Computed properties of TaPd2Au (R-3m)

TaPd2Au was derived from VPd2Au (P4/mmm) by relaxing it anew from a structure of space group R-3m, then replacing V by Ta.

r2SCAN: meta-GGA DFT (our DFT code), gave the structure
PBEsol: plane-wave DFT (our DFT code), relaxed for itself
RPA@r2SCAN: random-phase approximation (VASP), at the r2SCAN geometry

Computing times, on virtual CPUs of a shared Intel Xeon server
Method | k-points | One run
r2SCAN (our DFT code) | 16×16×16 | 3.5 min on 1 CPU
PBEsol (our DFT code) | 16×16×16 | 96 s on 1 CPU
LAK (VASP) | 16×16×16 | not given
OFR2 (VASP) | 16×16×16 | not given
RPA@r2SCAN (VASP) | n/a | not given
PBEsol+DMFT (w2dynamics) | 14×14×14 | not given
One run is the wall time to compute the 4-atom cell from scratch, at fixed geometry with those k-points, plus any analysis of its bands, orbitals and charges, which differs between methods. The RPA's time for a cell covers about twenty starts of its program, on the primitive cell and several k-meshes, which count as one run. DMFT's k-points and times are for primitive cells, which can have fewer atoms, and one run covers its bands and all the iterations of its loop.

The RPA's numerical error is about 5 meV per atom in a crystal with a clear gap and 15 in one without, or at times three times that, so it doesn't resolve smaller differences. The density of states is a broadened average over interpolated bands, and can be 20% or more from the value at the Fermi level itself.

Property | Method and value
Formation energy (eV/atom) | r2SCAN gives −0.204, PBEsol gives −0.211, RPA@r2SCAN gives −0.194
Volume per atom (Å³) | r2SCAN gives 16.33, PBEsol gives 15.92
Bulk modulus (GPa) | r2SCAN gives 173, PBEsol gives 191
Density of states at E_F (states/eV per atom) | r2SCAN gives 0.62, PBEsol gives 0.66
Shear modulus (GPa) | r2SCAN gives 48, PBEsol gives 56
Debye temperature from elasticity (K) | r2SCAN gives 238, PBEsol gives 253

It has no band gap in r2SCAN, and the states at the Fermi level are mainly Ta d and Pd d. The machine-learned potential PET-MAD-S 1.6 disagrees on the shear modulus, giving 32 GPa. Dynamical mean-field theory (PBEsol+DMFT in w2dynamics; U = 5.1 eV and J = 0.7 eV on Pd d) describes the paramagnet at 600 K. Such results depend on U and J. The paramagnet is a Fermi liquid. It has a mass enhancement of 1.0 and no large unscreened d moment.

At 0 K, PBEsol finds no imaginary vibration at the zone centre.

data_TaPd2Au
_symmetry_space_group_name_H-M 'R-3m'
_symmetry_Int_Tables_number 166
_cell_length_a 2.867
_cell_length_b 2.867
_cell_length_c 27.517
_cell_angle_alpha 90
_cell_angle_beta 90
_cell_angle_gamma 120
loop_
_atom_site_label
_atom_site_fract_x
_atom_site_fract_y
_atom_site_fract_z
Ta1 0 0 0
Pd1 0 0 0.2533
Au1 0 0 0.5